Relaxed structures: ZrTi3O8

A uniaxial stress strained ZrTi3O8 along [001]. Positive strain is tensile. Indices refer to the conventional cell of the ordered crystal (C222). On the tetragonal axes of the simpler crystal in which Ti and Zr aren't told apart, [001] is of the type <110>. The atoms and the rest of the lattice relaxed, so that the only stress is the imposed one.

ZrTi3O8 (C222), -0.8% uniaxial strain along [001], relaxed in PBE (GPAW):
{"group": "C222", "cell": {"a": 5.467, "b": 10.04, "c": 5.412}, "sites": [["O", "4g", 0, 0.2115, 0], ["O", "4h", 0, 0.2923, 0.5], ["O", "8l", 0.2426, 0.4496, 0.2594], ["Ti", "2c", 0, 0.5, 0.5], ["Ti", "4k", 0.25, 0.25, 0.2551], ["Zr", "2a", 0, 0, 0]]}

ZrTi3O8 (C222), -1.6% uniaxial strain along [001], relaxed in PBE (GPAW):
{"group": "C222", "cell": {"a": 5.485, "b": 10.075, "c": 5.368}, "sites": [["O", "4g", 0, 0.211, 0], ["O", "4h", 0, 0.2926, 0.5], ["O", "8l", 0.2423, 0.4492, 0.2593], ["Ti", "2c", 0, 0.5, 0.5], ["Ti", "4k", 0.25, 0.25, 0.255], ["Zr", "2a", 0, 0, 0]]}

ZrTi3O8 (C222), -2.4% uniaxial strain along [001], relaxed in PBE (GPAW):
{"group": "C222", "cell": {"a": 5.503, "b": 10.111, "c": 5.325}, "sites": [["O", "4g", 0, 0.2104, 0], ["O", "4h", 0, 0.2929, 0.5], ["O", "8l", 0.242, 0.4488, 0.2591], ["Ti", "2c", 0, 0.5, 0.5], ["Ti", "4k", 0.25, 0.25, 0.2549], ["Zr", "2a", 0, 0, 0]]}

ZrTi3O8 (C222), -2.4% uniaxial strain along [001], other dimensions held, relaxed in PBE (GPAW):
{"group": "C222", "cell": {"a": 5.448, "b": 10.008, "c": 5.325}, "sites": [["O", "4g", 0, 0.2118, 0], ["O", "4h", 0, 0.2921, 0.5], ["O", "8l", 0.2423, 0.4496, 0.2592], ["Ti", "2c", 0, 0.5, 0.5], ["Ti", "4k", 0.25, 0.25, 0.2549], ["Zr", "2a", 0, 0, 0]]}
